Relaxed structures: CuInTe2

Films of CuInTe2 with (11-20) faces were cut to different thicknesses. Each has the bulk's composition, and bare surfaces. Indices refer to the conventional cell of the ordered crystal (P3m1). The in-plane lattice was held at the bulk's, and all atoms relaxed.

The (11-20) surface of CuInTe2 (P3m1), 4.4 Å film, relaxed in PBE (VASP):
8
Lattice="7.3536 0 0 0 7.6758 0 0 0 15.2113" pbc="T T F"
Te 4.52 1.202 6.237
Te 1.28 6.412 6.395
In 7.094 0.971 7.115
Cu 3.652 6.767 7.353
Cu 3.652 2.929 7.859
In 7.094 4.808 8.097
Te 1.28 2.574 8.816
Te 4.52 5.04 8.974

The (11-20) surface of CuInTe2 (P3m1), 6.6 Å film, relaxed in PBE (VASP):
12
Lattice="7.3536 0 0 0 7.6758 0 0 0 17.4226" pbc="T T F"
Te 4.431 1.423 6.328
Te 1.242 6.31 6.385
In 7.05 0.904 6.82
Cu 3.606 6.888 7.258
Cu 3.913 2.315 8.711
Te 1.231 2.517 8.711
Te 4.515 5.005 8.711
In 7.318 5.167 8.711
Cu 3.606 6.888 10.164
In 7.05 0.904 10.603
Te 1.242 6.31 11.038
Te 4.431 1.423 11.095

The (11-20) surface of CuInTe2 (P3m1), 8.8 Å film, relaxed in PBE (VASP):
16
Lattice="7.3536 0 0 0 7.6758 0 0 0 19.634" pbc="T T F"
Te 4.415 1.405 6.29
Te 1.207 6.334 6.384
In 7.003 0.918 6.927
Cu 3.589 6.871 7.201
Cu 3.934 2.467 8.615
In 7.252 5.11 8.604
Te 1.232 2.526 8.709
Te 4.459 5.072 8.77
Te 4.459 1.234 10.864
Te 1.232 6.363 10.925
In 7.252 1.272 11.03
Cu 3.934 6.305 11.019
Cu 3.589 3.033 12.433
In 7.003 4.756 12.707
Te 1.207 2.496 13.25
Te 4.415 5.243 13.344
